Relaxed structures from a DFT study of interstitial Zn in MgO (Fm-3m)

They can include metastable forms and reference structures, such as a clean host or a free molecule. Learned potentials proposed many of the starting structures, and made any amorphous part.

A periodic cell (Mg39O39Zn, charge +2), relaxed in r2SCAN:
79
Lattice="-6.306 4.204 6.306 -6.306 -6.306 4.204 6.306 4.204 6.306" pbc="T T T"
Mg -1.845 -0.248 1.854
O -2.087 -2.15 2.094
O 0.058 -0.017 2.085
Zn -3.162 1.048 3.166
Mg -4.21 -4.218 4.203
O -4.221 -2.156 4.218
Mg -2.101 -2.134 4.21
O -2.054 -0.032 4.229
Mg 0.045 0.001 4.206
O -4.254 2.141 4.227
O 0.062 2.118 4.214
Mg 2.122 2.095 4.208
Mg -1.834 2.355 4.448
Mg -4.476 -0.262 4.452
Mg -6.264 -4.209 6.299
O -4.201 -4.215 6.306
O -6.304 -2.106 6.304
O -2.118 -2.087 6.298
O -4.221 -0.008 6.346
Mg -2.104 0.008 6.339
O -0.01 0.023 6.299
O -6.31 2.099 6.301
Mg -4.206 2.11 6.331
O -2.089 2.117 6.347
O 2.117 2.105 6.321
O -0.002 4.203 6.305
Mg -4.195 -2.16 6.358
Mg -6.369 0.003 6.354
Mg 0.059 2.102 6.369
O -8.393 -2.055 8.41
Mg -6.245 -2.052 8.402
O -4.19 -2.102 8.414
Mg -2.098 -2.104 8.393
Mg -8.424 -0.001 8.406
O -6.306 -0.001 8.405
Mg -4.189 0 8.404
O -2.098 -0.001 8.404
Mg -0.001 -0.001 8.405
Mg -6.248 2.053 8.408
O -4.19 2.101 8.396
Mg -2.099 2.101 8.415
O 0.007 2.104 8.43
Mg 2.102 2.061 8.415
Mg -4.185 4.208 8.398
O -2.106 4.205 8.413
Mg -0.043 4.199 8.408
O 2.062 4.167 8.381
O -10.495 -2.108 10.491
Mg -4.205 -2.113 10.478
O -2.089 -2.119 10.461
O -8.422 0.006 10.508
Mg -6.364 -0.005 10.46
O -4.219 0.003 10.462
Mg -2.105 -0.011 10.47
O -0.011 -0.027 10.512
Mg -0.065 2.031 10.509
O -6.303 2.102 10.505
O -2.121 2.083 10.512
Mg -4.197 2.154 10.453
O -4.2 4.211 10.504
Mg -2.122 4.196 10.501
O -0.062 4.187 10.523
O -2.106 6.302 10.499
Mg -0.045 6.31 10.504
Mg -8.417 -2.05 10.56
Mg -4.463 0.252 12.361
Mg -8.428 0.005 12.615
O -6.364 0.013 12.592
O -2.068 0.023 12.584
Mg -2.102 2.131 12.601
Mg -6.365 2.166 12.607
O -4.219 2.151 12.593
Mg -4.211 4.215 12.608
O -2.119 4.195 12.609
Mg -2.111 6.253 12.557
O -6.301 2.099 14.687
Mg -4.206 2.142 14.702
O -4.21 4.203 14.712
Mg -6.249 2.097 16.75

A periodic cell (Mg39O39Zn), relaxed in r2SCAN:
79
Lattice="-6.306 4.204 6.306 -6.306 -6.306 4.204 6.306 4.204 6.306" pbc="T T T"
Mg -1.875 -0.217 1.89
O -2.083 -2.16 2.089
O 0.063 -0.026 2.078
Zn -3.17 1.041 3.186
Mg -4.207 -4.205 4.205
O -4.229 -2.164 4.23
Mg -2.085 -2.134 4.222
Mg 0.055 -0.014 4.217
O 0.068 2.127 4.218
Mg 2.116 2.09 4.206
Mg -4.458 -0.243 4.434
O -1.887 -0.184 4.364
O -4.407 2.31 4.363
Mg -1.86 2.331 4.42
Mg -6.266 -4.2 6.288
O -4.197 -4.21 6.317
O -6.269 -2.07 6.304
O -2.122 -2.13 6.341
Mg -6.358 0.012 6.349
Mg -2.088 -0.002 6.327
O 0.037 0.019 6.337
O -6.352 2.097 6.343
Mg -4.22 2.124 6.32
O 2.12 2.061 6.276
Mg 2.089 4.181 6.271
Mg -4.189 -2.15 6.355
O -4.225 -0.014 6.36
O -2.081 2.129 6.353
Mg 0.056 2.099 6.359
O 1.926 4.034 8.226
Mg -6.256 -2.057 8.392
O -4.193 -2.106 8.415
Mg -2.103 -2.102 8.405
O -8.386 -2.042 8.414
Mg -8.421 0 8.406
O -6.307 -0.002 8.405
Mg -4.193 0.001 8.403
O -2.114 0.001 8.402
Mg -0.005 0.001 8.404
Mg -6.259 2.059 8.417
O -4.193 2.104 8.391
Mg -2.104 2.102 8.402
O -0.032 2.07 8.424
Mg 2.091 2.069 8.404
Mg -4.192 4.211 8.399
O -2.11 4.214 8.407
Mg -0.04 4.187 8.395
O -10.493 -2.059 10.536
Mg -8.424 -2.053 10.548
O -6.349 -2.102 10.467
O -2.084 -2.129 10.458
O -8.418 0.01 10.511
Mg -6.351 -0.015 10.466
O -4.222 0.007 10.452
Mg -2.096 -0.004 10.473
O 0.023 -0.02 10.478
Mg -0.062 2.037 10.505
O -6.256 2.055 10.504
Mg -4.189 2.138 10.458
O -2.121 2.12 10.471
O -4.193 4.204 10.493
Mg -2.115 4.197 10.497
O -0.072 4.18 10.532
O -2.111 6.293 10.506
Mg -0.048 6.327 10.516
O -1.935 0.146 12.448
Mg -4.433 0.219 12.395
Mg -8.418 0.002 12.62
O -6.369 0.017 12.584
Mg -2.093 2.123 12.59
Mg -6.361 2.159 12.609
O -4.224 2.156 12.58
Mg -4.201 4.203 12.607
O -2.113 4.191 12.606
Mg -2.117 6.26 12.571
O -6.346 2.144 14.692
Mg -4.22 2.15 14.713
O -4.198 4.208 14.712
Mg -6.255 2.1 16.757

A periodic cell (Mg39O39Zn, charge +1, atomic moments summing to 0.8 μB), relaxed in r2SCAN:
79
Lattice="-6.306 4.204 6.306 -6.306 -6.306 4.204 6.306 4.204 6.306" pbc="T T T"
Mg -1.856 -0.236 1.866
O -2.084 -2.155 2.087
O 0.061 -0.022 2.08
Zn -3.164 1.045 3.171
Mg -4.209 -4.212 4.203
O -4.227 -2.16 4.226
Mg -2.096 -2.129 4.214
Mg 0.043 -0.005 4.21
O 0.064 2.122 4.219
Mg 2.117 2.093 4.207
O -1.986 -0.096 4.291
O -4.315 2.214 4.287
Mg -4.466 -0.253 4.447
Mg -1.847 2.344 4.438
Mg -6.27 -4.205 6.294
O -4.199 -4.213 6.311
O -6.291 -2.091 6.304
O -2.12 -2.106 6.318
Mg -2.098 0.004 6.333
O 0.009 0.019 6.316
O -6.324 2.099 6.318
Mg -4.21 2.114 6.324
O 2.121 2.086 6.301
Mg -4.196 -2.157 6.358
Mg -6.365 0.006 6.351
O -4.226 -0.014 6.356
O -2.082 2.126 6.354
Mg 0.059 2.1 6.364
O 2.005 4.111 8.312
Mg -6.251 -2.056 8.399
O -4.192 -2.105 8.415
Mg -2.1 -2.103 8.4
O -8.389 -2.049 8.417
Mg -8.422 -0.001 8.406
O -6.306 -0.001 8.405
Mg -4.189 0 8.405
O -2.102 0 8.403
Mg -0.001 0 8.404
Mg -6.253 2.055 8.412
O -4.192 2.103 8.393
Mg -2.101 2.102 8.41
O -0.01 2.089 8.426
Mg 2.097 2.067 8.411
Mg -4.189 4.21 8.398
O -2.107 4.21 8.412
Mg -0.037 4.194 8.402
O -10.493 -2.086 10.51
O -6.323 -2.102 10.492
Mg -4.209 -2.116 10.48
O -2.083 -2.128 10.457
O -8.421 0.009 10.509
Mg -6.36 -0.008 10.462
O -4.223 0.01 10.455
Mg -2.101 -0.009 10.472
O 0.003 -0.022 10.496
Mg -0.064 2.036 10.507
O -6.287 2.083 10.505
O -2.123 2.099 10.494
Mg -4.197 2.15 10.454
O -4.197 4.209 10.499
Mg -2.118 4.196 10.5
O -0.066 4.183 10.528
O -2.108 6.297 10.5
Mg -0.04 6.317 10.51
Mg -8.416 -2.05 10.557
Mg -4.451 0.237 12.373
O -2.011 0.075 12.521
Mg -8.423 0.004 12.616
O -6.368 0.017 12.588
Mg -2.099 2.124 12.598
Mg -6.364 2.161 12.608
O -4.224 2.154 12.583
Mg -4.208 4.209 12.608
O -2.117 4.192 12.607
Mg -2.11 6.253 12.56
O -6.319 2.118 14.691
Mg -4.211 2.141 14.706
O -4.205 4.205 14.712
Mg -6.25 2.1 16.753

A periodic cell (Mg39O39Zn, charge +1, atomic moments summing to 0.7 μB), relaxed in r2SCAN:
79
Lattice="-6.306 4.204 6.306 -6.306 -6.306 4.204 6.306 4.204 6.306" pbc="T T T"
O -2.113 -2.124 2.081
Mg -2.125 -0.039 2.074
O -0.068 -0.022 2.131
Mg -4.417 -4.023 4.08
Mg -2.133 1.969 4.069
O -4.239 -2.063 4.174
Mg -2.104 -2.069 4.178
Mg -4.231 -0.006 4.196
O -2.121 -0.042 4.181
Mg -0.043 -0.033 4.241
O -4.194 2.089 4.201
O 0.003 2.086 4.183
Mg 2.118 2.075 4.215
Zn -1.601 3.686 5.783
O -4.125 -4.311 6.206
O -6.266 -2.143 6.248
Mg -6.332 -4.234 6.268
Mg -4.183 -2.101 6.258
O -2.093 -2.081 6.318
Mg -2.116 -0.07 6.308
O 0.015 -0.051 6.308
Mg -6.304 -0.012 6.292
O -4.217 -0.018 6.3
O -2.064 1.89 6.273
Mg 0.117 1.971 6.326
O -6.316 2.072 6.314
Mg -4.204 2.094 6.301
O 2.137 2.057 6.301
O -4.417 4.204 6.318
O 0.198 4.152 6.264
Mg 2.165 4.185 6.287
O 4.196 4.188 6.299
Mg 6.23 4.179 6.299
O -8.379 -2.152 8.188
Mg -6.183 -2.103 8.27
O -4.164 -2.141 8.348
Mg -2.099 -2.082 8.435
Mg -8.41 -0.034 8.411
O -6.308 -0.041 8.397
Mg -4.199 -0.008 8.394
O -2.119 -0.011 8.408
Mg -0.045 -0.029 8.381
Mg -6.345 2.05 8.398
O -4.219 2.084 8.404
Mg -2.109 2.103 8.395
O -0.005 2.091 8.389
Mg 2.111 2.12 8.378
Mg -0.012 4.192 8.394
O 2.1 4.197 8.4
Mg -4.415 4.075 8.601
O -2.125 4.212 8.6
Mg -6.318 -0.028 10.492
O -4.21 -0.018 10.489
Mg -2.127 -0.003 10.489
O -0.069 0.017 10.483
O -8.429 0.175 10.52
O -6.3 2.087 10.497
Mg -4.214 2.055 10.525
O -2.122 2.092 10.495
Mg -0.048 2.141 10.481
O -0.007 4.209 10.51
Mg 0.024 6.293 10.541
O -4.245 4.186 10.563
Mg -2.111 4.2 10.571
O -2.098 6.321 10.56
Mg -9.17 -1.371 11.25
Mg -2.102 2.065 12.532
O -6.303 -0.014 12.607
Mg -4.215 -0.023 12.587
O -2.113 -0.048 12.561
Mg -6.272 2.096 12.601
O -4.206 2.069 12.602
Mg -4.184 4.154 12.627
O -2.097 4.174 12.614
Mg -2.095 6.272 12.62
Mg -8.294 0.171 12.803
O -6.322 2.082 14.697
Mg -4.206 2.075 14.715
O -4.218 4.186 14.708

A periodic cell (Mg39O39Zn, charge +1, atomic moments summing to 0.7 μB), relaxed in r2SCAN:
79
Lattice="-6.306 4.204 6.306 -6.306 -6.306 4.204 6.306 4.204 6.306" pbc="T T T"
O -2.14 -1.924 2.119
Mg -2.092 0.042 2.071
O 0.01 0.005 2.082
O -4.178 -2.134 4.158
Mg -4.178 0.019 4.151
O -2.092 0.033 4.205
Mg 0.027 0.006 4.185
Mg -2.106 2.042 4.204
O -4.215 2.094 4.188
O 0.029 2.068 4.202
Mg 2.142 2.063 4.206
Mg -2.043 -1.949 4.346
Mg -4.366 -4.246 4.351
Mg -6.135 0.077 6.128
O -4.146 -0.004 6.247
Mg -6.338 -4.218 6.329
O -4.245 -4.184 6.34
O -6.339 -2.052 6.331
Mg -4.18 -2.092 6.316
O -2.09 -2.068 6.335
Mg -2.081 0.03 6.317
O 0.002 -0.001 6.286
O -6.297 2.095 6.282
Mg -4.178 2.131 6.287
O -2.099 2.102 6.306
Mg -0.02 2.083 6.293
O 2.101 2.11 6.3
Zn -7.752 -0.638 7.75
Mg 1.94 2.26 8.335
O -8.411 -2.324 8.392
O -4.152 -2.128 8.404
Mg -2.084 -2.114 8.402
O -6.058 0.005 8.383
Mg -4.113 0.011 8.389
O -2.088 -0.001 8.393
Mg -0.052 0.003 8.397
O 1.918 0.04 8.43
Mg -6.302 2.102 8.381
O -4.189 2.121 8.376
Mg -2.109 2.118 8.381
O -0.045 2.139 8.383
Mg -4.208 4.196 8.4
O -2.109 4.22 8.375
O 2.08 4.247 8.379
Mg -0.029 4.251 8.369
Mg -6.136 -2.252 8.468
Mg -9.019 0.607 8.995
O -2.109 2.079 10.45
Mg -2.098 4.196 10.407
O 0.036 4.199 10.442
O -10.517 -2.078 10.499
Mg -8.409 -2.086 10.486
O -6.3 -2.092 10.485
Mg -4.174 -2.073 10.495
O -2.096 -2.104 10.483
Mg -6.301 0.014 10.483
O -4.186 0.012 10.504
Mg -2.107 -0.024 10.47
O -0.046 0.014 10.536
O -6.311 2.112 10.491
Mg -4.22 2.103 10.46
Mg -0.025 2.108 10.473
O -4.207 4.193 10.481
O -2.085 6.306 10.488
Mg 0.009 6.328 10.476
O -8.449 0.052 10.674
Mg -2.177 1.958 12.437
O -2.095 4.201 12.357
Mg -8.413 0.021 12.646
O -6.308 0.022 12.594
Mg -4.231 -0.001 12.597
O -2.113 -0.03 12.581
Mg -6.286 2.112 12.614
O -4.198 2.105 12.592
Mg -4.198 4.204 12.598
Mg -2.094 6.299 12.598
Mg -0.016 8.39 12.597
O -6.306 2.102 14.705
Mg -4.203 2.106 14.704

A periodic cell (Mg39O39Zn), relaxed in r2SCAN:
79
Lattice="-6.306 4.204 6.306 -6.306 -6.306 4.204 6.306 4.204 6.306" pbc="T T T"
Mg 0.03 0.019 0.055
O -2.091 -2.083 2.122
Mg -2.115 0.012 2.11
O -0.005 0.017 2.142
Mg -4.205 -4.205 4.153
O -4.224 -2.052 4.18
Mg -2.125 -2.122 4.204
Mg -0.12 -0.102 4.222
Mg -4.217 0.048 4.189
O -2.16 -0.046 4.237
O -4.211 2.12 4.224
Mg -2.203 2.106 4.226
O -0.302 2.039 4.302
Zn 1.61 1.638 4.686
O -4.122 -4.116 6.06
Mg -4.296 -1.894 6.146
O -6.307 -2.083 6.328
Mg -2.122 0.038 6.333
O -0.028 -0.01 6.344
Mg -6.333 0.057 6.324
O -4.217 0.083 6.278
O -6.302 2.137 6.338
O -4.2 4.207 6.328
O 0 4.205 6.318
Mg 2.102 4.175 6.275
Mg -6.27 -4.197 6.378
O -2.149 -2.142 6.377
Mg -4.219 2.142 6.353
O -2.158 2.126 6.374
Mg -0.117 2.13 6.431
O 2.03 2.052 6.597
Mg -3.456 -3.448 7.689
O -4.125 -1.815 8.347
O -8.418 -2.082 8.421
Mg -6.271 -2.136 8.424
Mg -8.383 0.015 8.41
O -6.303 0.022 8.403
Mg -4.197 0.101 8.407
O -2.058 0.088 8.436
Mg 0.033 0.064 8.443
Mg -6.319 2.117 8.421
O -4.22 2.126 8.439
O -2.1 4.231 8.433
Mg 0.029 4.205 8.441
O 2.105 4.236 8.426
Mg -1.906 -1.887 8.512
Mg -2.13 2.149 8.47
O -0.038 2.135 8.474
Mg 2.107 2.133 8.499
Mg -4.212 4.263 8.488
Mg -8.422 -2.107 10.498
O -2.093 -2.084 10.522
O -8.362 -0.008 10.462
Mg -6.264 -0.014 10.467
O -4.191 0.004 10.52
O -0.01 0.014 10.533
O -6.362 2.058 10.544
Mg -0.044 2.118 10.53
O 0.007 4.215 10.537
Mg -2.145 4.265 10.543
Mg 0.082 6.33 10.533
O -1.831 6.4 10.464
Mg -2.093 0.031 10.559
Mg -4.216 2.023 10.552
O -2.105 2.112 10.555
O -4.283 3.928 10.614
Mg -8.215 -0.075 12.437
O -6.242 -0.001 12.58
Mg -4.191 -0.002 12.608
O -2.112 0.003 12.624
Mg -6.286 2.094 12.64
Mg -2.096 2.099 12.642
O -2.109 4.224 12.627
Mg -2.142 6.325 12.592
O -4.199 2.064 12.674
Mg -4.19 4.109 12.73
Mg -4.191 2.108 14.748
O -6.24 2.167 14.745
O -4.192 4.196 14.764

A periodic cell (Mg80O80Zn, charge +2), relaxed in r2SCAN:
161
Lattice="-4.204 8.408 8.408 -8.408 8.408 -4.204 -4.204 -8.408 8.408" pbc="T T T"
O -4.206 4.201 -2.098
Mg -8.415 6.305 -2.095
O -6.308 6.303 -2.101
O -8.404 8.394 -2.113
O -4.199 2.103 0.004
Mg -2.103 2.096 -0.013
Mg -8.41 4.207 0.004
O -6.305 4.205 0.003
Mg -4.207 4.198 -0.008
Mg -10.505 6.301 0.003
O -8.41 6.301 -0.002
Mg -6.319 6.3 -0.009
O -10.505 8.4 -0.001
Mg -8.405 8.378 -0.003
O -4.186 0.011 2.104
Mg -2.098 -0.009 2.095
Mg -6.235 0.068 2.101
O -10.511 2.109 2.098
Mg -8.404 2.131 2.103
O -6.294 2.116 2.105
Mg -4.19 2.112 2.097
O -2.089 2.105 2.102
Mg -10.507 4.207 2.097
O -8.407 4.208 2.1
Mg -6.314 4.205 2.095
O -4.198 4.213 2.104
O -10.509 6.301 2.103
Mg -8.413 6.302 2.099
O -6.319 6.305 2.094
Mg -10.511 8.377 2.105
O -8.411 8.4 2.103
Mg -6.315 8.4 2.101
O -10.524 10.454 2.115
Mg -8.4 10.457 2.111
Mg -10.774 12.346 2.359
O -2.102 -4.201 4.206
O -4.19 -2.103 4.211
O -10.504 -0.001 4.2
O -6.307 -0.003 4.2
Mg -4.193 -0.008 4.204
Mg -10.509 2.109 4.195
O -8.409 2.114 4.21
Mg -6.311 2.108 4.203
O -4.201 2.102 4.21
Mg -2.108 2.05 4.194
O -10.503 4.204 4.192
Mg -8.4 4.208 4.191
O -6.31 4.206 4.202
Mg -4.253 4.195 4.193
O -2.137 4.167 4.174
Mg -10.503 6.304 4.196
O -8.412 6.304 4.204
Mg -6.334 6.31 4.198
O -4.257 6.32 4.189
O -10.514 8.393 4.216
Mg -8.41 8.397 4.21
O -6.323 8.417 4.201
O -12.609 10.511 4.201
O -8.42 10.511 4.203
Mg -6.238 -2.106 4.268
Mg -8.411 0.064 4.266
Mg -10.508 10.441 4.272
O -10.523 12.597 4.253
Mg -12.612 2.036 6.238
Mg -10.445 4.206 6.241
Mg -6.303 -4.21 6.314
O -4.204 -4.203 6.302
Mg -8.409 -2.103 6.326
O -6.302 -2.104 6.314
Mg -4.191 -2.108 6.315
Mg -10.511 -0.007 6.309
O -8.41 0.004 6.315
Mg -6.312 -0.007 6.311
O -4.21 -0.014 6.305
Mg -4.269 2.033 6.302
O -10.512 2.104 6.308
Mg -8.403 2.107 6.311
O -6.317 2.095 6.303
O -12.598 4.19 6.257
O -8.399 4.205 6.301
Mg -6.329 4.204 6.306
O -4.258 4.189 6.318
Mg -12.601 6.313 6.261
O -10.511 6.297 6.311
Mg -8.4 6.312 6.302
O -6.312 6.309 6.304
Mg -4.256 6.316 6.312
O -12.617 8.406 6.31
Mg -10.505 8.398 6.319
O -8.412 8.407 6.309
Mg -6.319 8.414 6.307
Mg -12.613 10.517 6.315
O -10.513 10.5 6.321
Mg -8.406 10.504 6.317
O -12.62 12.612 6.318
Mg -10.516 12.607 6.332
Mg -12.354 3.946 8.154
O -4.201 -6.316 8.392
O -6.304 -4.207 8.403
Mg -4.199 -4.209 8.381
O -8.413 -2.104 8.399
Mg -6.305 -2.103 8.387
O -4.202 -2.106 8.406
O -10.502 -0.014 8.409
Mg -8.402 -0.007 8.403
O -6.303 0.004 8.399
Mg -4.203 -0.008 8.405
O -12.598 2.049 8.394
Mg -10.446 2.034 8.411
O -8.397 2.095 8.41
Mg -6.311 2.107 8.403
O -10.458 4.189 8.396
Mg -8.386 4.203 8.409
O -6.315 4.204 8.413
O -12.576 6.34 8.381
Mg -10.457 6.315 8.401
O -8.401 6.308 8.408
Mg -6.314 6.312 8.411
O -4.204 6.297 8.403
O -10.51 8.406 8.42
Mg -8.395 8.414 8.406
O -6.302 8.408 8.404
Mg -4.209 8.399 8.396
Mg -12.601 8.459 8.402
O -12.61 10.517 8.411
Mg -10.503 10.52 8.41
Mg -4.27 4.207 8.474
Zn -13.665 5.253 9.468
Mg -8.474 -2.105 10.446
Mg -6.303 0.066 10.448
Mg -6.312 -4.213 10.461
O -6.316 -2.089 10.463
O -8.405 -0.003 10.513
O -10.512 2.102 10.504
Mg -8.403 2.108 10.51
O -6.305 2.115 10.504
O -12.572 4.165 10.542
Mg -10.46 4.195 10.521
O -8.404 4.206 10.513
Mg -6.314 4.209 10.523
O -14.756 6.345 10.541
O -10.453 6.321 10.524
Mg -8.379 6.311 10.515
O -6.302 6.305 10.509
Mg -14.725 8.459 10.517
O -12.598 8.462 10.523
Mg -12.346 6.568 10.762
Mg -6.564 -1.843 12.359
Mg -8.477 0.067 12.613
O -6.32 0.054 12.598
Mg -10.522 2.111 12.615
O -8.418 2.116 12.608
Mg -6.309 2.131 12.61
O -10.514 4.212 12.611
Mg -8.399 4.205 12.619
Mg -12.604 4.194 12.659
Mg -14.725 6.314 12.656
O -12.6 6.319 12.658
O -8.409 -0.001 14.702
O -10.514 2.103 14.709
Mg -8.414 2.112 14.711

A periodic cell (Mg80O80Zn), relaxed in r2SCAN:
161
Lattice="-4.204 8.408 8.408 -8.408 8.408 -4.204 -4.204 -8.408 8.408" pbc="T T T"
O -4.208 4.201 -2.094
Mg -8.394 6.296 -2.099
O -6.303 6.286 -2.11
O -8.402 8.409 -2.09
O -4.202 2.103 -0.005
Mg -2.087 2.105 0.007
Mg -8.424 4.182 -0.001
O -6.309 4.175 0.004
Mg -4.194 4.196 0.003
O -8.46 6.241 0.002
Mg -6.315 6.198 0.01
Mg -8.525 8.287 -0.001
O -8.698 10.432 0.076
O -4.211 0.008 2.1
Mg -2.108 0.009 2.102
O -10.509 2.099 2.078
Mg -8.399 2.094 2.073
O -6.293 2.096 2.082
Mg -4.199 2.102 2.082
O -2.113 2.102 2.087
Mg -10.522 4.21 2.073
O -8.412 4.191 2.093
Mg -6.305 4.184 2.112
O -4.206 4.195 2.103
O -10.527 6.306 2.087
Mg -8.419 6.278 2.104
Mg -10.537 8.404 2.098
O -8.436 8.377 2.127
O -10.568 10.508 2.144
Mg -10.517 12.617 2.093
O -6.314 6.239 2.155
Mg -6.307 8.287 2.217
Mg -8.524 10.511 2.213
Mg -10.504 2.103 4.106
O -8.35 2.092 4.124
O -10.517 4.258 4.125
Mg -6.317 -2.117 4.196
O -4.224 -2.121 4.2
Mg -2.138 -2.134 4.198
O -2.164 -0.051 4.201
Mg -12.587 0.017 4.209
O -10.498 -0.007 4.186
Mg -8.413 -0.03 4.168
O -6.309 -0.009 4.2
Mg -4.222 -0.023 4.202
Mg -6.259 2.093 4.153
O -4.212 2.096 4.188
Mg -2.2 2.093 4.202
Mg -8.409 4.199 4.176
O -6.31 4.188 4.221
Mg -4.203 4.213 4.202
O -2.118 4.213 4.202
O -8.416 6.289 4.217
Mg -6.307 6.273 4.236
O -4.205 6.303 4.207
Mg -10.521 6.354 4.151
O -10.525 8.418 4.196
Mg -8.419 8.401 4.226
O -12.608 10.513 4.213
Mg -10.54 10.513 4.229
Mg -12.586 12.631 4.206
O -10.509 12.615 4.203
O -12.59 14.733 4.207
O -6.315 8.353 4.265
O -8.462 10.506 4.261
O -10.419 2.183 6.026
Mg -8.214 2.016 6.104
Mg -10.592 4.403 6.104
O -10.519 6.381 6.249
Mg -6.317 -4.198 6.31
O -4.218 -4.208 6.295
Mg -8.418 -2.104 6.315
O -6.313 -2.108 6.306
Mg -4.218 -2.112 6.299
Mg -10.511 0.031 6.348
O -8.404 0 6.3
Mg -6.285 -0.031 6.312
O -4.212 -0.013 6.305
Mg -12.572 2.097 6.346
O -6.236 2.092 6.253
Mg -4.2 2.098 6.306
O -12.608 4.208 6.299
O -8.447 4.164 6.347
Mg -6.277 4.2 6.311
O -4.198 4.209 6.304
Mg -12.643 6.336 6.308
Mg -8.408 6.333 6.308
O -6.308 6.289 6.321
Mg -4.192 6.308 6.307
O -12.624 8.417 6.303
Mg -10.52 8.431 6.293
O -8.411 8.415 6.315
Mg -6.302 8.397 6.325
Mg -12.618 10.508 6.318
O -10.526 10.511 6.317
Mg -8.424 10.512 6.323
O -12.603 12.606 6.31
Mg -10.508 12.606 6.301
Mg -9.771 2.841 7.667
O -8.139 2.181 8.33
O -10.428 4.478 8.323
O -4.204 -6.299 8.392
O -6.306 -4.205 8.409
Mg -4.229 -4.209 8.377
O -8.402 -2.125 8.411
Mg -6.319 -2.1 8.41
O -4.214 -2.105 8.404
Mg -8.451 0.03 8.414
O -6.299 -0.011 8.406
Mg -4.212 -0.008 8.409
Mg -6.22 2.103 8.412
Mg -12.579 4.165 8.409
O -6.23 4.259 8.415
O -12.622 6.321 8.397
Mg -10.511 6.401 8.4
O -8.352 6.383 8.412
Mg -6.248 6.358 8.417
Mg -12.63 8.412 8.401
O -10.512 8.43 8.401
Mg -8.394 8.432 8.409
O -6.285 8.423 8.413
O -12.618 10.505 8.406
Mg -10.511 10.508 8.404
O -10.586 -0.297 8.489
Mg -8.21 4.405 8.488
Zn -10.996 1.612 8.885
Mg -6.305 -4.212 10.517
Mg -8.408 -2.117 10.506
O -6.314 -2.102 10.508
O -8.424 -0.003 10.509
Mg -6.322 0.007 10.503
Mg -8.455 2.094 10.475
O -6.3 2.104 10.52
O -12.612 4.192 10.505
Mg -10.519 4.163 10.472
O -8.408 4.208 10.502
Mg -6.28 4.196 10.529
O -14.71 6.302 10.505
Mg -12.608 6.296 10.493
O -10.511 6.319 10.511
Mg -8.419 6.334 10.527
O -6.306 6.305 10.509
Mg -14.714 8.395 10.497
O -12.612 8.402 10.492
Mg -10.514 8.408 10.507
O -10.589 2.024 10.793
Mg -6.305 -2.109 12.608
Mg -8.411 -0.002 12.621
O -6.316 -0.004 12.607
O -8.411 2.093 12.626
Mg -6.326 2.094 12.602
Mg -12.612 4.206 12.623
O -10.523 4.207 12.626
Mg -8.434 4.185 12.605
O -6.327 4.189 12.606
Mg -14.706 6.312 12.615
O -12.613 6.3 12.607
Mg -10.528 2.089 12.71
O -8.405 -0.004 14.718
O -10.518 2.098 14.736
Mg -8.412 2.098 14.71
